Relaxed structures: PaCl4

The outermost plane of Cl on both faces of a (001) film of PaCl4 was replaced by F, Br or I. The film has 20 atoms in its cell. They relaxed, at the in-plane lattice that an earlier step gave it.

A (001) film of PaCl4, about 8 Å thick, spin-polarized, relaxed in PBEsol:
20
Lattice="8.2901 0 0 0 8.2901 0 0 0 19.6982" pbc="T T F"
Cl 2.507 4.145 6.738
Cl 5.783 4.145 6.738
Cl 0 1.742 6.993
Cl 0 6.549 6.993
Pa 0 4.145 7.694
Cl 4.145 1.57 8.322
Cl 4.145 6.72 8.322
Pa 4.145 4.145 9.025
Cl 1.571 0 9.809
Cl 6.719 0 9.809
Cl 1.571 4.145 9.889
Cl 6.719 4.145 9.889
Pa 4.145 0 10.674
Cl 4.145 2.575 11.376
Cl 4.145 5.716 11.376
Pa 0 0 12.004
Cl 0 2.404 12.705
Cl 0 5.887 12.705
Cl 2.507 0 12.96
Cl 5.783 0 12.96

A (001) film of PaCl4, about 8 Å thick, with F for the outermost Cl, spin-polarized, relaxed in PBEsol:
20
Lattice="8.2901 0 0 0 8.2901 0 0 0 19.2299" pbc="T T F"
Cl 0 2.061 6.523
Cl 0 6.229 6.523
F 2.364 4.145 7.463
F 5.926 4.145 7.463
Pa 0 4.145 7.885
Cl 4.145 1.629 8.034
Cl 4.145 6.661 8.034
Pa 4.145 4.145 8.895
Cl 1.565 0 9.138
Cl 6.725 0 9.138
Cl 1.565 4.145 10.092
Cl 6.725 4.145 10.092
Pa 4.145 0 10.335
Cl 4.145 2.516 11.196
Cl 4.145 5.774 11.196
Pa 0 0 11.345
F 2.364 0 11.767
F 5.926 0 11.767
Cl 0 2.084 12.706
Cl 0 6.206 12.706

A (001) film of PaCl4, about 8 Å thick, with Br for the outermost Cl, spin-polarized, relaxed in PBEsol:
20
Lattice="8.2901 0 0 0 8.2901 0 0 0 19.2299" pbc="T T F"
Br 2.509 4.145 6.226
Br 5.781 4.145 6.226
Cl 0 1.687 6.992
Cl 0 6.603 6.992
Pa 0 4.145 7.456
Cl 4.145 1.561 8.094
Cl 4.145 6.729 8.094
Pa 4.145 4.145 8.753
Cl 1.591 0 9.628
Cl 6.699 0 9.628
Cl 1.591 4.145 9.602
Cl 6.699 4.145 9.602
Pa 4.145 0 10.477
Cl 4.145 2.584 11.136
Cl 4.145 5.706 11.136
Pa 0 0 11.774
Cl 0 2.458 12.238
Cl 0 5.832 12.238
Br 2.509 0 13.004
Br 5.781 0 13.004

A (001) film of PaCl4, about 8 Å thick, with I for the outermost Cl, spin-polarized, relaxed in PBEsol:
20
Lattice="8.2901 0 0 0 8.2901 0 0 0 19.2299" pbc="T T F"
I 2.45 4.145 5.864
I 5.84 4.145 5.864
Cl 0 1.669 7.166
Cl 0 6.621 7.166
Pa 0 4.145 7.498
Cl 4.145 1.56 8.091
Cl 4.145 6.73 8.091
Pa 4.145 4.145 8.704
Cl 1.627 0 9.635
Cl 6.663 0 9.635
Cl 1.627 4.145 9.595
Cl 6.663 4.145 9.595
Pa 4.145 0 10.526
Cl 4.145 2.585 11.139
Cl 4.145 5.705 11.139
Pa 0 0 11.732
Cl 0 2.476 12.064
Cl 0 5.815 12.064
I 2.45 0 13.366
I 5.84 0 13.366
